Relaxed structures: GaAl2PAs2

Biaxial strain was applied to GaAl2PAs2 in the (001) plane. Positive strain is tensile. Indices refer to the conventional cell of the ordered crystal (Cm). The atoms and the rest of the lattice relaxed, so that the only stress is the imposed one.

GaAl2PAs2 (Cm), -0.75% biaxial strain in the (001) plane, relaxed in PBEsol (Quantum ESPRESSO):
{"group": "Cm", "cell": {"a": 13.036, "b": 3.933, "c": 5.627, "beta": 115.12}, "sites": [["Al", "2a", 0.167, 0.5, 0.6555], ["Al", "2a", 0.3292, 0, 0.335], ["As", "2a", 0.0005, 0.5, 0.7503], ["As", "2a", 0.3323, 0.5, 0.0816], ["Ga", "2a", 0.0047, 0, 0.0105], ["P", "2a", 0.1661, 0, 0.4171]]}

GaAl2PAs2 (Cm), -1.5% biaxial strain in the (001) plane, relaxed in PBEsol (Quantum ESPRESSO):
{"group": "Cm", "cell": {"a": 12.937, "b": 3.903, "c": 5.656, "beta": 115.01}, "sites": [["Al", "2a", 0.1704, 0.5, 0.6646], ["Al", "2a", 0.3328, 0, 0.3443], ["As", "2a", 0.1681, 0, 0.919], ["As", "2a", 0.4997, 0, 0.2497], ["Ga", "2a", 0.495, 0.5, 0.9891], ["P", "2a", 0.3342, 0.5, 0.5834]]}

GaAl2PAs2 (Cm), -2.25% biaxial strain in the (001) plane, relaxed in PBEsol (Quantum ESPRESSO):
{"group": "Cm", "cell": {"a": 12.839, "b": 3.874, "c": 5.685, "beta": 114.9}, "sites": [["Al", "2a", 0.1675, 0.5, 0.656], ["Al", "2a", 0.3301, 0, 0.3359], ["As", "2a", 0.0001, 0.5, 0.7503], ["As", "2a", 0.3315, 0.5, 0.0804], ["Ga", "2a", 0.0053, 0, 0.0113], ["P", "2a", 0.1655, 0, 0.416]]}

GaAl2PAs2 (Cm), -2.25% biaxial strain in the (001) plane, other dimensions held, relaxed in PBEsol (Quantum ESPRESSO):
{"group": "Cm", "cell": {"a": 12.839, "b": 3.874, "c": 5.575, "beta": 114.71}, "sites": [["Al", "2a", 0.1703, 0.5, 0.6641], ["Al", "2a", 0.3326, 0, 0.344], ["As", "2a", 0.1681, 0, 0.9193], ["As", "2a", 0.4998, 0, 0.2502], ["Ga", "2a", 0.4949, 0.5, 0.9888], ["P", "2a", 0.3344, 0.5, 0.5836]]}
